Relaxed structures: LiSn2As2

Films of LiSn2As2 with (11-20) faces were cut to different thicknesses. Each has the bulk's composition, and bare surfaces. The in-plane lattice was held at the bulk's, and all atoms relaxed.

LiSn2As2 (R-3m), relaxed in PBEsol (GPAW):
{"group": "R-3m", "cell": {"a": 3.984, "c": 24.902}, "sites": [["As", "6c", 0, 0, 0.3965], ["Li", "3a", 0, 0, 0], ["Sn", "6c", 0, 0, 0.2139]]}

The (11-20) surface of LiSn2As2 (R-3m), 4.0 Å film, relaxed in PBEsol (GPAW):
10
Lattice="8.6153 0.0068 0 -1.8472 6.648 0 0 0 14.9936" pbc="T T F"
Li -0.924 3.324 6.24
As 7.238 0.737 6.597
As -0.47 5.917 6.597
Sn 2.46 1.68 6.942
Sn 4.308 4.974 6.942
Sn 5.232 1.65 8.052
Sn 1.536 5.004 8.052
As 0.453 2.593 8.396
As 6.315 4.061 8.396
Li 0 0 8.754

The (11-20) surface of LiSn2As2 (R-3m), 6.0 Å film, relaxed in PBEsol (GPAW):
15
Lattice="8.6153 0.0068 0 -1.8472 6.648 0 0 0 16.9872" pbc="T T F"
As 7.458 0.47 6.199
As -0.689 6.184 6.199
Li -0.924 3.324 6.691
Sn 2.849 1.641 6.869
Sn 3.919 5.013 6.869
Li 0 0 8.494
Sn 5.913 1.102 8.494
As 0.986 2.771 8.494
As 5.782 3.884 8.494
Sn 0.855 5.553 8.494
Sn 2.849 1.641 10.119
Sn 3.919 5.013 10.119
Li -0.924 3.324 10.296
As 7.458 0.47 10.788
As -0.689 6.184 10.788

The (11-20) surface of LiSn2As2 (R-3m), 8.0 Å film, relaxed in PBEsol (GPAW):
20
Lattice="8.6153 0.0068 0 -1.8472 6.648 0 0 0 18.9808" pbc="T T F"
As 7.426 0.518 6.447
As -0.658 6.137 6.447
Sn 2.825 1.676 6.572
Sn 3.943 4.978 6.572
Li -0.924 3.324 6.759
Sn 5.387 1.285 8.286
Sn 1.381 5.37 8.286
As 1.076 2.643 8.378
As 5.692 4.012 8.378
Li 0 0 8.903
Li -0.924 3.324 10.077
As 6.616 0.688 10.603
As 0.152 5.967 10.603
Sn 2.304 2.046 10.695
Sn 4.464 4.609 10.695
Li 0 0 12.222
Sn 4.866 1.654 12.409
Sn 1.902 5 12.409
As 0.265 2.813 12.534
As 6.503 3.842 12.534
